Relaxed structures: Nb

In pure Nb, every Nb atom was replaced by Ti, V or Mo. Each began in the structure of Nb, and the atoms and the lattice relaxed within its symmetry.

Nb (Fddd), relaxed in r2SCAN+SOC (our DFT code):
{"group": "Fddd", "origin": 2, "cell": {"a": 2.741, "b": 5.417, "c": 9.892}, "sites": [["Nb", "8b", 0.125, 0.125, 0.625]]}

Nb (Fddd), relaxed in TM (VASP):
{"group": "Fddd", "origin": 2, "cell": {"a": 2.751, "b": 5.373, "c": 9.824}, "sites": [["Nb", "8b", 0.125, 0.125, 0.625]]}

Nb (Fddd), relaxed in HSE06 (our DFT code):
{"group": "Fddd", "origin": 2, "cell": {"a": 2.704, "b": 5.429, "c": 9.899}, "sites": [["Nb", "8b", 0.125, 0.125, 0.625]]}

Ti (Fddd), unstable to distortion according to a learned potential, relaxed in r2SCAN+SOC (our DFT code):
{"group": "Fddd", "origin": 2, "cell": {"a": 2.859, "b": 5.149, "c": 9.346}, "sites": [["Ti", "8b", 0.125, 0.125, 0.625]]}

Ti (Fddd), unstable to distortion according to a learned potential, relaxed in TM (VASP):
{"group": "Fddd", "origin": 2, "cell": {"a": 2.836, "b": 5.131, "c": 9.406}, "sites": [["Ti", "8b", 0.125, 0.125, 0.625]]}

Ti (Fddd), unstable to distortion according to a learned potential, relaxed in HSE06 (our DFT code):
{"group": "Fddd", "origin": 2, "cell": {"a": 2.902, "b": 5.104, "c": 9.269}, "sites": [["Ti", "8b", 0.125, 0.125, 0.625]]}

V (Fddd), unstable to distortion according to a learned potential, relaxed in r2SCAN+SOC (our DFT code):
{"group": "Fddd", "origin": 2, "cell": {"a": 2.414, "b": 4.983, "c": 8.928}, "sites": [["V", "8b", 0.125, 0.125, 0.625]]}

V (Fddd), unstable to distortion according to a learned potential, relaxed in TM (VASP):
{"group": "Fddd", "origin": 2, "cell": {"a": 2.465, "b": 4.936, "c": 8.864}, "sites": [["V", "8b", 0.125, 0.125, 0.625]]}

V (Fddd), unstable to distortion according to a learned potential, relaxed in HSE06 (our DFT code):
{"group": "Fddd", "origin": 2, "cell": {"a": 2.382, "b": 4.992, "c": 8.916}, "sites": [["V", "8b", 0.125, 0.125, 0.625]]}

Mo (Fddd), relaxed in r2SCAN+SOC (our DFT code):
{"group": "Fddd", "origin": 2, "cell": {"a": 2.64, "b": 5.428, "c": 8.884}, "sites": [["Mo", "8b", 0.125, 0.125, 0.625]]}

Mo (Fddd), relaxed in TM (VASP):
{"group": "Fddd", "origin": 2, "cell": {"a": 2.644, "b": 5.387, "c": 8.913}, "sites": [["Mo", "8b", 0.125, 0.125, 0.625]]}

Mo (Fddd), relaxed in HSE06 (our DFT code):
{"group": "Fddd", "origin": 2, "cell": {"a": 2.624, "b": 5.442, "c": 8.79}, "sites": [["Mo", "8b", 0.125, 0.125, 0.625]]}
